Crystal record: CsK2Cu3C6 (C2/m)

CsK2Cu3C6 was derived from CsAuC2 (P4/mmm) by replacing 66.7% of the Cs by K in an ordered pattern, then replacing Au by Cu.

The geometry is from HSE06 (VASP, 520 eV cutoff) under symmetry constraints. Values from r2SCAN (VASP) and the machine-learned potential MACE-MPA-0 follow a separate relaxation.

Computing times, on virtual CPUs of a shared Intel Xeon server
Method | k-points | One run
HSE06 (VASP) | 3×3×2 | 7.2 min on 8 CPUs
r2SCAN (VASP) | 5×5×4 | 4.7 min on 8 CPUs
G0W0@r2SCAN (VASP) | 3×3×2 | 45 min on 16 CPUs
evGW0@r2SCAN (VASP) | 2×2×2 | 18 min on 16 CPUs
MACE-MPA-0 | n/a | under 1 s on 1 CPU
One run is the wall time to compute the 12-atom cell from scratch, at fixed geometry with those k-points, plus any analysis of its bands, orbitals and charges, which differs between methods. Semilocal runs correct the energies, forces and stresses of HSE06 (VASP) for a coarse k-mesh, and a single run's time leaves them out.

The formation energy's elemental references include diamond-cubic C. The HSE06 k-mesh is coarse, which can put its gap about 0.05 eV off.

Property | HSE06 | r2SCAN | MACE-MPA-0
Band gap (eV) | 3.11 | 1.93 | n/a
Formation energy (eV/atom) | 0.245 | 0.188 | 0.221
Volume per atom (Å³) | 25.33 | 24.57 | 24.36
Bulk modulus (GPa) | n/a | n/a | 36

In HSE06 the gap is indirect; the conduction edge is mainly Cu p and C p. The self-consistent evGW0@r2SCAN in the program VASP gives a band gap of 3.57 eV. PBEsol in the program GPAW disagrees on the formation energy, giving 0.384 eV/atom. The hybrid DD-r2SCANH in the program VASP has no result, as it needs a permittivity, and no sound one was reached.

At 0 K, MACE-MPA-0 finds a vibration that is very soft or unstable. In HSE06 it is unstable against its elements.

The crystal is monoclinic (C2/m). Its primitive cell in fractional coordinates:
a, b, c = 6.451, 6.679, 8.094 Å; α, β, γ = 85.18°, 90°, 118.88°
C 0.7935 0.587 0.2878
C 0.1157 0.2314 0.6431
C 0.4655 0.931 0.9435
C 0.551 0.1019 0.0235
C 0.8732 0.7464 0.3788
C 0.2012 0.4024 0.7231
K 0.999 0.998 0.9996
K 0.6677 0.3354 0.6671
Cs 0.3333 0.6667 0.3333
Cu 0.6736 0.3472 0.153
Cu 0.993 0.9861 0.5136
Cu 0.3333 0.6667 0.8333